Relaxed structures: Cu

The outermost plane of Cu on both faces of a (001) film of Cu was replaced by Pd, Ir or Pt. The film has 6 atoms in its cell. They relaxed, at the in-plane lattice that an earlier step gave it.

A (001) film of Cu, about 11 Å thick, relaxed in PBE (Quantum ESPRESSO):
6
Lattice="2.5763 0 0 0 2.5763 0 0 0 22.0471" pbc="T T F"
Cu 1.288 1.288 6.565
Cu 0 0 8.314
Cu 1.288 1.288 10.123
Cu 0 0 11.924
Cu 1.288 1.288 13.733
Cu 0 0 15.482

A (001) film of Cu, about 11 Å thick, with Pd for the outermost Cu, relaxed in PBE (Quantum ESPRESSO):
6
Lattice="2.5763 0 0 0 2.5763 0 0 0 22.0452" pbc="T T F"
Pd 1.288 1.288 6.369
Cu 0 0 8.314
Cu 1.288 1.288 10.121
Cu 0 0 11.924
Cu 1.288 1.288 13.731
Pd 0 0 15.677

A (001) film of Cu, about 11 Å thick, with Ir for the outermost Cu, relaxed in PBE (Quantum ESPRESSO):
6
Lattice="2.5763 0 0 0 2.5763 0 0 0 22.0452" pbc="T T F"
Ir 1.288 1.288 6.319
Cu 0 0 8.291
Cu 1.288 1.288 10.122
Cu 0 0 11.923
Cu 1.288 1.288 13.754
Ir 0 0 15.726

A (001) film of Cu, about 11 Å thick, with Pt for the outermost Cu, relaxed in PBE (Quantum ESPRESSO):
6
Lattice="2.5763 0 0 0 2.5763 0 0 0 22.0452" pbc="T T F"
Pt 1.288 1.288 6.326
Cu 0 0 8.299
Cu 1.288 1.288 10.119
Cu 0 0 11.927
Cu 1.288 1.288 13.747
Pt 0 0 15.72
